Relaxed structures: HfTe2

Sheets with different numbers of (0001) layers were taken from layered HfTe2, stacked as in the bulk. Each sheet stands free in vacuum, and its atoms and in-plane lattice relaxed.

A sheet of HfTe2 (P-3m1), 1 layer, relaxed in PBE+D3(BJ) (GPAW):
3
Lattice="3.8981 0 0 -1.9491 3.3759 0 0 0 16.5845" pbc="T T F"
Te 0 2.251 6.497
Hf 0 0 8.292
Te 1.949 1.125 10.088

A sheet of HfTe2 (P-3m1), 2 layers, relaxed in PBE+D3(BJ) (GPAW):
6
Lattice="3.8844 0 0 -1.9422 3.364 0 0 0 23.1365" pbc="T T F"
Te 0 2.243 6.465
Hf 0 0 8.269
Te 1.942 1.121 10.062
Te 0 2.243 13.075
Hf 0 0 14.867
Te 1.942 1.121 16.672

A sheet of HfTe2 (P-3m1), 3 layers, relaxed in PBE+D3(BJ) (GPAW):
9
Lattice="3.8802 0 0 -1.9401 3.3603 0 0 0 29.6886" pbc="T T F"
Te 0 2.24 6.441
Hf 0 0 8.249
Te 1.94 1.12 10.043
Te 0 2.24 13.049
Hf 0 0 14.844
Te 1.94 1.12 16.64
Te 0 2.24 19.646
Hf 0 0 21.44
Te 1.94 1.12 23.247

A sheet of HfTe2 (P-3m1), 5 layers, relaxed in PBE+D3(BJ) (GPAW):
15
Lattice="3.8777 0 0 -1.9388 3.3582 0 0 0 42.7926" pbc="T T F"
Te 0 2.239 6.416
Hf 0 0 8.225
Te 1.939 1.119 10.02
Te 0 2.239 13.02
Hf 0 0 14.817
Te 1.939 1.119 16.613
Te 0 2.239 19.6
Hf 0 0 21.396
Te 1.939 1.119 23.193
Te 0 2.239 26.18
Hf 0 0 27.976
Te 1.939 1.119 29.773
Te 0 2.239 32.773
Hf 0 0 34.568
Te 1.939 1.119 36.377
